Relaxed structures: InSnVBr6

In InSnVBr6, one Br atom in 18 was replaced by S, Cl or Se. All runs used one cell of 27 atoms, in which the atoms and the lattice relaxed.

InSnVBr6 (P312), spin-polarized, relaxed in r2SCAN+D3(BJ)-ATM:
{"group": "P312", "cell": {"a": 7.094, "c": 6.757}, "sites": [["Br", "6l", 0.0303, 0.38, 0.276], ["In", "1a", 0, 0, 0], ["Sn", "1f", "2/3", "1/3", 0.5], ["V", "1d", "1/3", "2/3", 0.5]]}

InSnVBr6 (P312), spin-polarized, relaxed in LC-ωPBE (doubtful: it relaxed to a cell whose proportions differ from the given one's by over 8%):
{"group": "P312", "cell": {"a": 6.941, "c": 7.451}, "sites": [["Br", "6l", 0.0129, 0.3696, 0.2957], ["In", "1a", 0, 0, 0], ["Sn", "1f", "2/3", "1/3", 0.5], ["V", "1d", "1/3", "2/3", 0.5]]}

S substituting for Br in InSnVBr6 (P312), 1 in 18, spin-polarized, relaxed in r2SCAN:
27
Lattice="-3.5451 -6.0784 6.6814 3.6058 -6.1457 -6.7122 7.2542 -0.0176 6.7507" pbc="T T T"
Br 2.031 -3.925 -1.968
Br 2.38 -8.546 -1.922
S 6.465 -5.987 -1.933
In 3.937 -6.177 -0.373
Br 8.181 -5.837 1.719
Br 1.683 -10.271 1.815
Br 1.166 -2.174 1.913
Br 4.547 -8.223 2.042
Br 1.497 -5.747 2.113
Br 5.012 -4.195 2.064
Sn 7.196 -8.239 3.117
Sn 0.044 -8.099 3.183
V 7.163 -4.087 3.356
V 0.12 -4.042 3.389
Sn 3.636 -1.886 3.397
V 3.558 -10.38 3.505
Br 6.507 -6.099 4.867
Br -0.687 -5.991 4.944
Br 5.625 -9.864 4.972
Br 2.175 -8.698 4.979
Br 5.948 -2.501 5.017
Br 2.077 -3.65 5.051
In 3.656 -6.19 6.372
Br 5.437 -4.318 8.596
Br 4.496 -8.289 8.652
Br 1.262 -5.763 8.651
In 3.69 -6.057 13.274

S substituting for Br in InSnVBr6 (P312), 1 in 18, spin-polarized, relaxed in PBEsol:
27
Lattice="-3.4765 -6.1134 6.5643 3.534 -6.1625 -6.5787 7.0888 -0.0253 6.6123" pbc="T T T"
S 6.206 -5.931 -1.868
Br 2.074 -4.082 -1.911
Br 2.503 -8.516 -1.836
In 3.829 -6.162 -0.118
In 10.595 -6.183 0.028
Br 7.922 -5.917 1.707
Br 1.596 -10.185 1.829
Br 1.096 -5.856 1.823
Br 1.152 -2.305 1.822
Br 4.599 -8.446 1.895
Br 4.958 -4.005 1.895
Sn 7.071 -8.221 3.247
Sn 0.053 -8.161 3.252
V 0.061 -4.083 3.276
V 7.062 -4.118 3.276
Sn 3.534 -1.938 3.393
V 3.453 -10.443 3.479
Br 5.578 -10.135 4.836
Br -0.884 -5.909 4.759
Br 6.154 -5.941 4.771
Br 2.094 -3.993 4.798
Br 6.034 -2.386 4.816
Br 2.383 -8.63 4.879
In 3.59 -6.152 6.543
Br 4.663 -8.499 8.372
Br 1.037 -5.843 8.446
Br 5.111 -4.061 8.396

S substituting for Br in InSnVBr6 (P312), 1 in 18, spin-polarized, relaxed in HSE06:
27
Lattice="-3.5407 -6.1283 7.0545 3.578 -6.1918 -7.0954 7.2113 0.0006 7.1263" pbc="T T T"
Br 2.471 -8.57 -2.078
S 6.386 -6.05 -2.119
Br 1.968 -4 -2.119
In 3.913 -6.176 -0.36
Br 8.03 -5.787 1.887
Br 1.609 -10.361 2.006
Br 4.578 -8.479 2.128
Br 1.226 -2.237 2.11
Br 4.949 -4.012 2.174
Br 1.385 -5.791 2.25
Sn 7.144 -8.261 3.352
Sn 0.055 -8.182 3.454
V 7.078 -4.059 3.525
V 3.551 -10.493 3.636
V 0.13 -4.063 3.581
Sn 3.579 -1.866 3.651
Br 6.278 -6.02 4.993
Br 5.671 -10.088 5.077
Br -0.767 -5.955 5.118
Br 2.279 -8.78 5.184
Br 2.132 -3.775 5.196
Br 5.949 -2.427 5.165
In 3.61 -6.286 6.87
In 7.237 -12.252 7.03
Br 1.144 -5.959 9.143
Br 5.374 -4.201 9.147
Br 4.52 -8.343 9.195

Cl substituting for Br in InSnVBr6 (P312), 1 in 18, spin-polarized, relaxed in r2SCAN:
27
Lattice="-3.5167 -6.1176 6.9327 3.5141 -6.1129 -6.9296 7.1583 -0.0001 7.0006" pbc="T T T"
In 3.506 -6.119 -6.916
Cl 6.149 -5.892 -2.069
Br 2.079 -4 -1.978
Br 2.373 -8.413 -1.947
In 3.688 -6.098 -0.076
Br 1.476 -10.12 1.972
Br 1.077 -5.913 2.008
Br 8.06 -5.946 1.991
Br 5.012 -3.978 2.035
Br 1.169 -2.279 2.006
Br 4.667 -8.409 2.05
V 3.551 -10.223 3.519
Sn 0.026 -8.153 3.46
Sn 7.114 -8.183 3.522
V 0.033 -4.067 3.493
V 7.128 -4.071 3.522
Sn 3.578 -2.01 3.53
Br 5.639 -10.129 5.042
Br -0.945 -5.937 4.984
Br 6.175 -5.941 5.043
Br 6.012 -2.3 5.045
Br 2.38 -8.495 5.054
Br 2.089 -3.936 5.062
In 3.599 -6.128 6.949
Br 4.751 -8.425 8.946
Br 1.041 -5.937 8.921
Br 5.111 -4.008 8.952

Cl substituting for Br in InSnVBr6 (P312), 1 in 18, spin-polarized, relaxed in PBEsol:
27
Lattice="-3.5263 -6.1395 6.5911 3.515 -6.1247 -6.5836 7.1474 0.0024 6.6424" pbc="T T T"
In 3.506 -6.128 -6.558
Cl 6.144 -5.827 -1.917
Br 2.433 -8.462 -1.815
Br 2.039 -4.038 -1.842
In 3.653 -6.106 -0.042
Br 1.515 -10.148 1.821
Br 1.043 -5.888 1.847
Br 8.009 -5.908 1.824
Br 1.151 -2.342 1.846
Br 4.626 -8.481 1.888
Br 5.038 -3.977 1.894
V 3.535 -10.247 3.343
Sn 0.012 -8.175 3.292
Sn 7.106 -8.201 3.344
V 0.033 -4.083 3.31
V 7.117 -4.084 3.342
Sn 3.569 -2.007 3.383
Br 5.58 -10.174 4.832
Br 2.421 -8.538 4.844
Br -0.951 -5.891 4.777
Br 6.178 -5.9 4.836
Br 2.042 -3.996 4.844
Br 6.061 -2.348 4.846
In 3.585 -6.147 6.616
Br 4.688 -8.501 8.444
Br 0.997 -5.915 8.429
Br 5.154 -4.015 8.437

Cl substituting for Br in InSnVBr6 (P312), 1 in 18, spin-polarized, relaxed in r2SCAN+D3(BJ)-ATM:
27
Lattice="-3.5183 -6.1163 6.7123 3.5076 -6.0967 -6.7002 7.1538 -0.0006 6.7736" pbc="T T T"
Cl 6.176 -5.881 -1.937
Br 2.067 -3.961 -1.858
Br 2.34 -8.414 -1.829
In 3.682 -6.087 -0.086
Br 1.474 -10.124 1.874
Br 4.639 -8.393 1.95
Br 1.09 -5.899 1.905
Br 8.049 -5.925 1.871
Br 5.007 -3.983 1.93
Br 1.154 -2.276 1.894
Sn 0.021 -8.144 3.341
V 3.544 -10.21 3.418
Sn 7.105 -8.171 3.395
V 0.031 -4.063 3.385
V 7.122 -4.062 3.412
Sn 3.571 -2.007 3.41
Br 5.626 -10.087 4.939
Br -0.916 -5.935 4.888
Br 6.205 -5.938 4.94
Br 5.985 -2.316 4.942
Br 2.352 -8.507 4.956
Br 2.073 -3.899 4.962
In 3.589 -6.121 6.7
In 7.146 -0.006 6.767
Br 4.727 -8.411 8.617
Br 1.043 -5.931 8.589
Br 5.114 -4.027 8.615

Cl substituting for Br in InSnVBr6 (P312), 1 in 18, spin-polarized, relaxed in HSE06:
27
Lattice="-3.4889 -6.0658 7.2564 3.4933 -6.0727 -7.2598 7.086 -0.0004 7.3192" pbc="T T T"
Cl 6.12 -5.939 -2.231
Br 2.304 -8.335 -2.092
Br 2.097 -3.922 -2.105
In 3.662 -6.058 -0.102
In 10.574 -6.074 0.065
Br 1.411 -10.006 2.125
Br 1.192 -2.245 2.146
Br 4.696 -8.333 2.18
Br 8.004 -5.954 2.157
Br 1.04 -5.931 2.158
Br 4.93 -3.919 2.156
Sn 0.03 -8.09 3.634
V 3.528 -10.155 3.669
Sn 7.049 -8.115 3.679
V 0.024 -4.033 3.659
V 7.058 -4.038 3.679
Sn 3.539 -1.998 3.66
Br 5.652 -10.022 5.203
Br 2.326 -8.416 5.221
Br -0.922 -5.947 5.175
Br 6.107 -5.949 5.204
Br 2.124 -3.855 5.223
Br 5.877 -2.251 5.199
In 3.566 -6.083 7.266
Br 4.766 -8.327 9.422
Br 1.016 -5.945 9.376
Br 4.985 -3.94 9.438

Se substituting for Br in InSnVBr6 (P312), 1 in 18, spin-polarized, relaxed in r2SCAN:
27
Lattice="-3.5158 -6.1713 6.8891 3.5432 -6.2002 -6.9012 7.0766 -0.0094 6.9046" pbc="T T T"
Br 2.134 -4.073 -2.006
Br 2.451 -8.552 -1.944
Se 6.233 -6.015 -1.902
In 3.74 -6.198 -0.076
Br 1.506 -10.237 1.947
Br 7.968 -5.962 1.866
Br 4.626 -8.547 1.975
Br 1.011 -5.929 1.952
Br 4.921 -4.001 1.966
Br 1.123 -2.302 1.966
Sn 7.063 -8.255 3.397
Sn 0.028 -8.23 3.437
V 0.016 -4.126 3.447
V 7.064 -4.144 3.412
Sn 3.509 -1.982 3.526
V 3.463 -10.49 3.561
Br 5.656 -10.211 4.943
Br -0.932 -5.973 4.946
Br 6.125 -5.97 4.918
Br 6.005 -2.347 4.945
Br 2.38 -8.643 5.038
Br 2.129 -4.018 4.973
In 3.546 -6.197 6.867
In 7.059 -0.014 6.886
Br 4.663 -8.533 8.805
Br 0.96 -5.98 8.833
Br 4.981 -4.034 8.827

Se substituting for Br in InSnVBr6 (P312), 1 in 18, spin-polarized, relaxed in PBEsol:
27
Lattice="-3.5074 -6.1537 6.5782 3.5497 -6.194 -6.5924 7.0586 -0.0164 6.5861" pbc="T T T"
In 3.533 -6.195 -6.559
Br 2.569 -8.547 -1.858
Br 2.074 -4.137 -1.904
Se 6.166 -5.953 -1.769
In 3.699 -6.204 -0.002
Br 7.906 -5.952 1.699
Br 1.557 -10.177 1.824
Br 4.645 -8.557 1.834
Br 0.957 -5.936 1.78
Br 4.975 -3.972 1.815
Br 1.156 -2.385 1.779
V 7.047 -4.132 3.237
Sn 0.023 -8.212 3.314
Sn 7.06 -8.233 3.272
V 0.033 -4.117 3.26
V 3.451 -10.461 3.44
Sn 3.507 -1.971 3.382
Br 6.06 -5.92 4.717
Br 2.106 -4.107 4.72
Br 6.042 -2.365 4.749
Br 5.607 -10.23 4.779
Br 2.456 -8.592 4.825
Br -0.952 -5.908 4.754
In 3.554 -6.17 6.612
Br 4.669 -8.583 8.341
Br 0.923 -5.905 8.426
Br 5.036 -4.007 8.377

Se substituting for Br in InSnVBr6 (P312), 1 in 18, spin-polarized, relaxed in r2SCAN+D3(BJ)-ATM:
27
Lattice="-3.5067 -6.1328 6.6832 3.5283 -6.1472 -6.6851 7.0802 -0.0115 6.7075" pbc="T T T"
Br 2.106 -4.013 -1.883
Br 2.408 -8.483 -1.842
Se 6.233 -5.966 -1.772
In 3.731 -6.139 -0.112
Br 1.517 -10.16 1.839
Br 7.995 -5.945 1.788
Br 1.15 -2.277 1.85
Br 4.613 -8.441 1.895
Br 1.061 -5.917 1.851
Br 4.916 -4.017 1.901
Sn 0.016 -8.161 3.314
Sn 7.064 -8.198 3.296
V 0.026 -4.087 3.338
V 7.063 -4.116 3.338
Sn 3.508 -1.96 3.426
V 3.45 -10.386 3.468
Br 5.622 -10.096 4.868
Br 2.331 -8.566 4.94
Br -0.908 -5.96 4.856
Br 6.152 -5.985 4.854
Br 2.114 -3.962 4.882
Br 5.953 -2.358 4.883
In 3.554 -6.161 6.648
Br 4.652 -8.47 8.522
Br 0.989 -5.931 8.542
Br 5.022 -4.035 8.528
In 3.559 -6.145 13.348
